Relaxed structures: Hg4S3Te

In Hg4S3Te, a fraction x of the Te atoms was replaced by Se. Every composition used one cell of 16 atoms with 2 of these sites, and the atoms and the lattice relaxed.

Hg4S3Te (Pm), relaxed in r2SCAN:
{"group": "Pm", "cell": {"a": 7.053, "b": 4.302, "c": 7.45, "beta": 90.13}, "sites": [["Hg", "1a", 0.4884, 0, 0.3106], ["Hg", "1a", 0.9896, 0, 0.0005], ["Hg", "1b", 0.0327, 0.5, 0.5026], ["Hg", "1b", 0.4841, 0.5, 0.8517], ["S", "1a", 0.1257, 0, 0.3265], ["S", "1a", 0.6231, 0, 0.9946], ["S", "1b", 0.1198, 0.5, 0.843], ["Te", "1b", 0.6325, 0.5, 0.5039]]}

Hg4S3Te (Pm), relaxed in HSE06:
{"group": "Pm", "cell": {"a": 7.042, "b": 4.295, "c": 7.453, "beta": 90.1}, "sites": [["Hg", "1a", 0.4882, 0, 0.3106], ["Hg", "1a", 0.991, 0, 0.0005], ["Hg", "1b", 0.0312, 0.5, 0.5025], ["Hg", "1b", 0.4853, 0.5, 0.8515], ["S", "1a", 0.1255, 0, 0.3267], ["S", "1a", 0.623, 0, 0.9955], ["S", "1b", 0.1203, 0.5, 0.8421], ["Te", "1b", 0.6315, 0.5, 0.5039]]}

Hg4S3Te (Pm), relaxed in HISS:
{"group": "Pm", "cell": {"a": 6.966, "b": 4.3, "c": 7.351, "beta": 90.03}, "sites": [["Hg", "1a", 0.4902, 0, 0.3103], ["Hg", "1a", 0.9896, 0, 0.0035], ["Hg", "1b", 0.0299, 0.5, 0.5043], ["Hg", "1b", 0.4865, 0.5, 0.8487], ["S", "1a", 0.1255, 0, 0.3296], ["S", "1a", 0.623, 0, 0.9916], ["S", "1b", 0.1204, 0.5, 0.8456], ["Te", "1b", 0.631, 0.5, 0.4998]]}

Hg8S6TeSe (Cm), relaxed in PBEsol:
{"group": "Cm", "cell": {"a": 13.85, "b": 8.444, "c": 10.076, "beta": 133.27}, "sites": [["Hg", "2a", 0.0072, 0, 0.5021], ["Hg", "2a", 0.0172, 0.5, 0.4965], ["Hg", "2a", 0.0588, 0, 0.1481], ["Hg", "2a", 0.0809, 0.5, 0.1563], ["Hg", "4b", 0.2464, 0.2445, 0.0005], ["Hg", "4b", 0.3377, 0.253, 0.6826], ["S", "2a", 0.3837, 0.5, 0.1614], ["S", "2a", 0.3964, 0, 0.1598], ["S", "4b", 0.0632, 0.2466, 0.0036], ["S", "4b", 0.149, 0.2488, 0.6729], ["Se", "2a", 0.3129, 0.5, 0.4993], ["Te", "2a", 0.3128, 0, 0.4906]]}

Hg8S6TeSe (Cm), relaxed in HSE06:
{"group": "Cm", "cell": {"a": 13.917, "b": 8.561, "c": 10.13, "beta": 133.37}, "sites": [["Hg", "2a", 0.0056, 0, 0.5005], ["Hg", "2a", 0.0159, 0.5, 0.4954], ["Hg", "2a", 0.0622, 0, 0.1522], ["Hg", "2a", 0.0829, 0.5, 0.1592], ["Hg", "4b", 0.245, 0.2449, 0.9979], ["Hg", "4b", 0.3391, 0.2523, 0.6828], ["S", "2a", 0.3831, 0.5, 0.1588], ["S", "2a", 0.3945, 0, 0.1573], ["S", "4b", 0.0639, 0.247, 0.006], ["S", "4b", 0.1475, 0.2488, 0.6699], ["Se", "2a", 0.3137, 0.5, 0.5024], ["Te", "2a", 0.3141, 0, 0.4944]]}

Hg8S6TeSe (Cm), relaxed in HISS:
{"group": "Cm", "cell": {"a": 13.821, "b": 8.502, "c": 10.054, "beta": 133.36}, "sites": [["Hg", "2a", 0.0061, 0, 0.5005], ["Hg", "2a", 0.0149, 0.5, 0.4947], ["Hg", "2a", 0.0627, 0, 0.1516], ["Hg", "2a", 0.0822, 0.5, 0.1589], ["Hg", "4b", 0.245, 0.2454, 0.9982], ["Hg", "4b", 0.3384, 0.2532, 0.6825], ["S", "2a", 0.3839, 0.5, 0.1593], ["S", "2a", 0.3945, 0, 0.1573], ["S", "4b", 0.0641, 0.2473, 0.0058], ["S", "4b", 0.1476, 0.2491, 0.6703], ["Se", "2a", 0.314, 0.5, 0.5021], ["Te", "2a", 0.3142, 0, 0.4952]]}

Hg4S3Se (Pm), relaxed in r2SCAN:
{"group": "Pm", "cell": {"a": 6.924, "b": 4.233, "c": 7.344, "beta": 90.04}, "sites": [["Hg", "1a", 0.4954, 0, 0.3248], ["Hg", "1a", 0.9947, 0, 0.9991], ["Hg", "1b", 0.0161, 0.5, 0.5007], ["Hg", "1b", 0.4932, 0.5, 0.8418], ["S", "1a", 0.124, 0, 0.3292], ["S", "1a", 0.6229, 0, 0.9983], ["S", "1b", 0.1217, 0.5, 0.8368], ["Se", "1b", 0.6281, 0.5, 0.5025]]}

Hg4S3Se (Pm), relaxed in PBEsol:
{"group": "Pm", "cell": {"a": 6.86, "b": 4.196, "c": 7.281, "beta": 90.04}, "sites": [["Hg", "1a", 0.4954, 0, 0.3242], ["Hg", "1a", 0.9955, 0, 0.9992], ["Hg", "1b", 0.016, 0.5, 0.5005], ["Hg", "1b", 0.4931, 0.5, 0.8425], ["S", "1a", 0.1239, 0, 0.3293], ["S", "1a", 0.6231, 0, 0.9982], ["S", "1b", 0.1214, 0.5, 0.8367], ["Se", "1b", 0.6278, 0.5, 0.5028]]}

Hg4S3Se (Pm), relaxed in HSE06:
{"group": "Pm", "cell": {"a": 6.897, "b": 4.24, "c": 7.323, "beta": 90.02}, "sites": [["Hg", "1a", 0.4975, 0, 0.3245], ["Hg", "1a", 0.9956, 0, 0.0004], ["Hg", "1b", 0.0157, 0.5, 0.5011], ["Hg", "1b", 0.4945, 0.5, 0.8407], ["S", "1a", 0.1234, 0, 0.3307], ["S", "1a", 0.6219, 0, 0.997], ["S", "1b", 0.1207, 0.5, 0.8378], ["Se", "1b", 0.6266, 0.5, 0.5012]]}

Hg4S3Se (Pm), relaxed in HISS:
{"group": "Pm", "cell": {"a": 6.847, "b": 4.21, "c": 7.271, "beta": 90.02}, "sites": [["Hg", "1a", 0.0154, 0, 0.5013], ["Hg", "1a", 0.4943, 0, 0.8408], ["Hg", "1b", 0.4968, 0.5, 0.3242], ["Hg", "1b", 0.9954, 0.5, 0.0004], ["S", "1a", 0.1212, 0, 0.8379], ["S", "1b", 0.1236, 0.5, 0.3308], ["S", "1b", 0.6224, 0.5, 0.9969], ["Se", "1a", 0.6269, 0, 0.501]]}
